Computed properties of ScVO3 (R3c)

This crystal was derived from V2O3 (R-3c) by replacing 50% of the V by Sc in an ordered pattern.

Method
Structure relaxed by r2SCAN in the program VASP. Also run on that structure: r2SCAN-L (VASP). Relaxed separately: PBEsol (VASP) and the machine-learned potential PET-OMat-S.

Computing times, on virtual CPUs of a shared Intel Xeon server
Method | k-points | One run
r2SCAN (VASP) | 8×8×8 | not given
r2SCAN (GPAW) | 8×8×8 | 12 min on 8 CPUs
PBEsol (VASP) | 8×8×8 | not given
r2SCAN-L (VASP) | 8×8×8 | not given
HSE06 (VASP) | 5×5×5 | not given
PET-OMat-S | n/a | under 1 s on 1 CPU
PBEsol+DMFT (w2dynamics) | 8×8×8 | not given
One run is the wall time to compute the 10-atom cell from scratch, at fixed geometry with those k-points, plus any analysis of its bands, orbitals and charges, which differs between methods. DMFT's k-points and times are for primitive cells, which can have fewer atoms, and one run covers its bands and all the iterations of its loop.

r2SCAN often misses the gap of magnetic compounds like this one. r2SCAN-L is an orbital-free form of r2SCAN, which takes the density's Laplacian in place of the kinetic energy density. The density of states is a broadened average over interpolated bands, and can be 20% or more from the value at the Fermi level itself. Bulk ScVO3 was computed with parallel spins. At its relaxed geometry under PBEsol, one antiparallel start ends about 105 meV per magnetic atom higher, and no other order was tried.

Structure
data_ScVO3
_symmetry_space_group_name_H-M 'R3c'
_symmetry_Int_Tables_number 161
_cell_length_a 5.193
_cell_length_b 5.193
_cell_length_c 13.957
_cell_angle_alpha 90
_cell_angle_beta 90
_cell_angle_gamma 120
loop_
_atom_site_label
_atom_site_fract_x
_atom_site_fract_y
_atom_site_fract_z
O1 0.0233 0.3113 0.2475
Sc1 0 0 0.3581
V1 0 0 0.1493

Stability
At 0 K, PET-OMat-S finds no imaginary vibration in a supercell of 80 atoms. Its r2SCAN energy of mixing from V2O3 and Sc2O3 in the R-3c structure is +18 meV/atom.

Properties
Property | r2SCAN | PBEsol | PET-OMat-S | r2SCAN-L
Formation energy (eV/atom) | −3.250 | −2.966 | n/a | n/a
Spin moment per atom (μB) | 0.40 | 0.40 | n/a | 0.40
Volume per atom (Å³) | 10.86 | 10.57 | 11.28 | n/a
Bulk modulus (GPa) | n/a | n/a | 186 | n/a
Density of states within 0.4 eV of E_F (states/eV per atom) | 0.26 | 0.48 | n/a | 0.39

It has no band gap in r2SCAN, and the states at the Fermi level are mainly V d. Dynamical mean-field theory (PBEsol+DMFT in w2dynamics; U = 5.8 eV and J = 0.64 eV on V d; a static U of 8 eV on O p) describes the paramagnet at 600 K. Such results depend on U and J, and a gap is typically 0.6 eV off. The paramagnet is an insulator, whose states are 85% V d just below the gap and 86% just above. It has a gap of about 1.0 eV and unscreened d moments of up to 1.9 μB.